Relaxed structures: SiP

The crystal structure of SiP was changed from R-3m to NiAs type, R3m or wurtzite. The composition was held, and the atoms and the lattice relaxed within each structure's symmetry.

SiP (P63/mmc), relaxed in r2SCAN+D3(BJ) (VASP):
{"group": "P6_3/mmc", "cell": {"a": 3.41, "c": 5.956}, "sites": [["P", "2c", "1/3", "2/3", 0.25], ["Si", "2a", 0, 0, 0]]}

SiP (P63/mmc), relaxed in rev-vdW-DF2 (VASP):
{"group": "P6_3/mmc", "cell": {"a": 3.445, "c": 6.029}, "sites": [["P", "2c", "1/3", "2/3", 0.25], ["Si", "2a", 0, 0, 0]]}

SiP (P63/mmc), relaxed in HSE06+D3(BJ) (VASP):
{"group": "P6_3/mmc", "cell": {"a": 3.339, "c": 5.939}, "sites": [["P", "2c", "1/3", "2/3", 0.25], ["Si", "2a", 0, 0, 0]]}

SiP (R3m), relaxed in rev-vdW-DF2 (VASP):
{"group": "R3m", "cell": {"a": 3.525, "c": 22.674}, "sites": [["P", "3a", 0, 0, 0.2831], ["P", "3a", 0, 0, 0.4776], ["Si", "3a", 0, 0, 0.0992], ["Si", "3a", 0, 0, 0.9948]]}

SiP (R3m), relaxed in HSE06+D3(BJ) (VASP):
{"group": "R3m", "cell": {"a": 3.475, "c": 21.943}, "sites": [["P", "3a", 0, 0, 0.521], ["P", "3a", 0, 0, 0.7183], ["Si", "3a", 0, 0, 0.0063], ["Si", "3a", 0, 0, 0.8998]]}

SiP (P63mc), unstable to distortion according to a learned potential, relaxed in HSE06+D3(BJ) (VASP):
{"group": "P6_3mc", "cell": {"a": 4.018, "c": 4.864}, "sites": [["P", "2b", "1/3", "2/3", 0.4315], ["Si", "2b", "1/3", "2/3", 0.9445]]}
